Relaxed structures: Y2HfNb

In Y2HfNb, every Hf atom was replaced by Sc or Zr. Each began in the structure of Y2HfNb, and the atoms and the lattice relaxed within its symmetry.

Y2ScNb (Pmm2), unstable to distortion according to a learned potential, relaxed in PBEsol (VASP):
{"group": "Pmm2", "cell": {"a": 3.252, "b": 5.113, "c": 5.958}, "sites": [["Nb", "1c", 0.5, 0, 0.4594], ["Sc", "1d", 0.5, 0.5, 0.2089], ["Y", "1a", 0, 0, 0.001], ["Y", "1b", 0, 0.5, 0.664]]}
